Crystal record: YGaN2 (P3121)

This crystal was derived from LaFeN2 (P3121) by replacing Fe by Ga, then replacing La by Y.

HSE06: hybrid DFT (VASP), gave the structure
r2SCAN: meta-GGA DFT (VASP), relaxed for itself
PET-OMAD-S: machine-learned potential, relaxed for itself
LAK: meta-GGA DFT (VASP), at the HSE06 geometry

Computing times, on virtual CPUs of a shared Intel Xeon server
Method | k-points | One run
HSE06 (VASP) | 3×3×3 | 13 min on 16 CPUs
r2SCAN (VASP) | 5×5×4 | 3.7 min on 2 CPUs
LAK (VASP) | 5×5×4 | 6.7 min on 1 CPU
RS-DDH (VASP) | 3×3×2 | 5.4 min on 12 CPUs
PET-OMAD-S | n/a | under 1 s on 1 CPU
One run is the wall time to compute the 12-atom cell from scratch, at fixed geometry with those k-points, plus any analysis of its bands, orbitals and charges, which differs between methods. One run of RS-DDH (VASP) leaves out the run for its permittivity. Semilocal runs correct the energies, forces and stresses of HSE06 (VASP) for a coarse k-mesh, and a single run's time leaves them out.

The HSE06 k-mesh is coarse, which can put its gap about 0.05 eV off.

Method | Band gap (eV) | Formation energy (eV/atom) | Volume per atom (Å³) | Harmonic-mean electron mass (m_e)
HSE06 | 4.04 | −1.063 | 13.68 | n/a
r2SCAN | 3.29 | −1.173 | 13.78 | 0.463
PET-OMAD-S | n/a | −1.053 | 13.60 | n/a
LAK | 3.62 | n/a | n/a | n/a

In HSE06 the gap is indirect; the conduction edge is mainly N s and Y s.

At 0 K, PET-OMAD-S finds a vibration that is very soft or unstable.

{"space_group": "P3121 (No. 152)", "abc_angstrom": [5.458, 5.458, 6.361], "angles": [90, 90, 120], "sites": [["N", "6c", 0.6745, 0.0754, 0.0648], ["Ga", "3b", 0, 0.4036, 0.1667], ["Y", "3a", 0.356, 0, 0.3333]]}

Y has 4 N at 2.31 to 2.32 Å; Ga has 4 N at 1.90 to 1.98 Å.